Crystal record: Ta2Nb3P5 (P-6m2)

This crystal was built from W2Mo3P5 (P-6m2; itself made from MoP by substitution) by replacing Mo by Nb, then replacing W by Ta.

GPAW relaxed the cell in PBEsol, with GPAW's PBE PAW data sets, plane waves to 500 eV, Gaussian smearing of 0.1 eV. A copy was also relaxed with the machine-learned potential PET-OMat-S.

Computing times, on virtual CPUs of a shared server
Method | k-points | One run
PBEsol (GPAW) | 11×11×2 | 2.4 min on 2 CPUs
r2SCAN+rVV10 (VASP) | 11×11×2 | not given
HSE06 (VASP) | 6×6×1 | not given
PET-OMat-S | n/a | under 1 s on 1 CPU
One run is the wall time to compute the 10-atom cell from scratch, at fixed geometry with those k-points, plus any analysis of its bands, orbitals and charges, which differs between methods.

The formation energy's elemental references include orthorhombic P.

The crystal is hexagonal, P-6m2 (No. 187), with a = 3.289 Å, c = 16.603 Å. Its sites are P 2i (2/3, 1/3, 0.1998), 1e (2/3, 1/3, 0), 2i (2/3, 1/3, 0.4002); Nb 2g (0, 0, 0.1000), 1b (0, 0, 1/2); Ta 2g (0, 0, 0.3000). Ta has 6 P at 2.52 to 2.53 Å; Nb has 6 P at 2.52 Å.

Method | Formation energy (eV/atom) | Volume per atom (Å³) | Bulk modulus (GPa)
PBEsol | −1.072 | 15.56 | n/a
PET-OMat-S | −0.963 | 16.10 | 191

It has no band gap in PBEsol.

At 0 K, PET-OMat-S finds no imaginary vibration in a supercell of 40 atoms.